Relaxed structures: ScInN2

In ScInN2, one Sc atom in 9 (site 1 of 3) was replaced by Zr or Sn. All runs used one cell of 36 atoms, in which the atoms and the lattice relaxed.

Zr substituting for Sc (site 1 of 3) in ScInN2 (C2), 1 in 9, relaxed in PBE (VASP):
36
Lattice="0.9384 -4.8981 5.3446 0.9384 4.8981 5.3446 -7.5775 0 5.3569" pbc="T T T"
In -0.95 1.622 2.674
N -0.055 -3.19 4.039
N 0.017 -0.03 4.025
N 0.014 3.233 4.033
In 0.917 -4.879 5.349
Sc -1.885 -3.266 5.345
Sc 0.935 -1.63 5.349
In -1.879 0.019 5.344
Sc 0.924 1.632 5.348
Zr -4.739 -1.63 5.353
N -3.758 -3.177 6.64
N -0.976 -1.665 6.661
N -3.819 -0.039 6.66
N -0.906 1.708 6.654
N -3.81 3.223 6.68
N -0.978 4.868 6.668
Sc -2.838 -1.64 8.033
In -5.693 -0.003 8.046
In -0.012 -0.022 8.019
In -2.835 1.608 8.006
Sc -0.012 3.26 8.019
N -1.954 -3.2 9.386
N -4.729 -1.675 9.371
N -1.894 -0.024 9.375
N -4.781 1.721 9.41
N -1.908 3.235 9.393
N -4.721 4.859 9.39
Sc -3.8 -3.249 10.697
Sc -0.959 -1.63 10.688
In -3.8 -0.02 10.697
N -5.646 -3.2 12.008
N -5.707 -0.024 12.02
N -5.693 3.235 12.002
In -1.908 -0.003 13.349
Sc -4.762 -1.64 13.362
In -4.766 1.608 13.389

Sn substituting for Sc (site 1 of 3) in ScInN2 (C2), 1 in 9, relaxed in PBE (VASP) (doubtful):
36
Lattice="0.9454 -4.9145 5.36 0.9454 4.9145 5.36 -7.5828 0 5.3634" pbc="T T T"
In -0.949 1.625 2.681
N 0.015 -0.029 4.043
N 0.029 3.232 4.04
N -0.061 -3.193 4.059
In 0.933 -4.891 5.355
Sc -1.873 -3.278 5.365
Sn -4.74 -1.632 5.362
Sc 0.938 -1.632 5.36
In -1.885 0.024 5.367
Sc 0.922 1.637 5.356
N -3.757 -3.227 6.667
N -0.981 -1.683 6.682
N -3.802 -0.028 6.692
N -0.891 1.722 6.662
N -3.817 3.229 6.686
N -0.967 4.886 6.679
In -0.003 -0.017 8.041
In -2.831 1.625 8.039
Sc -0.003 3.273 8.041
In -2.844 4.902 8.033
Sc -2.821 -1.646 8.063
In -5.69 -0.012 8.051
N -1.948 -3.193 9.425
N -4.718 -1.685 9.399
N -1.868 -0.042 9.4
N -4.778 1.688 9.418
N -1.861 3.25 9.38
N -4.732 4.886 9.392
Sc -3.795 -3.231 10.722
Sc -0.945 -1.632 10.722
In -3.795 -0.009 10.722
N -5.641 -3.193 12.02
N -5.721 -0.042 12.044
N -5.728 3.25 12.065
Sc -4.768 -1.646 13.381
In -4.758 1.624 13.406
